Relaxed structures: Cs2LiScCl6

In Cs2LiScCl6, every Sc atom was replaced by Ga or In. Each began in the structure of Cs2LiScCl6, and the atoms and the lattice relaxed within its symmetry.

Cs2LiInCl6 (R-3m), relaxed in PBEsol (GPAW):
{"group": "R-3m", "cell": {"a": 7.246, "c": 36.009}, "sites": [["Cl", "18h", 0.006, 0.503, 0.707], ["Cl", "18h", 0.0134, 0.5067, 0.1246], ["Cs", "6c", 0, 0, 0.1256], ["Cs", "6c", 0, 0, 0.2909], ["In", "3a", 0, 0, 0], ["In", "3b", 0, 0, 0.5], ["Li", "6c", 0, 0, 0.4127]]}

Cs2LiGaCl6 (R-3m), held on the lattice of Cs2LiScCl6, relaxed in PBEsol (GPAW):
{"group": "R-3m", "cell": {"a": 7.21, "c": 35.587}, "sites": [["Cl", "18h", 0.0203, 0.5101, 0.7055], ["Cl", "18h", 0.0265, 0.5133, 0.1268], ["Cs", "6c", 0, 0, 0.1254], ["Cs", "6c", 0, 0, 0.2911], ["Ga", "3a", 0, 0, 0], ["Ga", "3b", 0, 0, 0.5], ["Li", "6c", 0, 0, 0.4134]]}
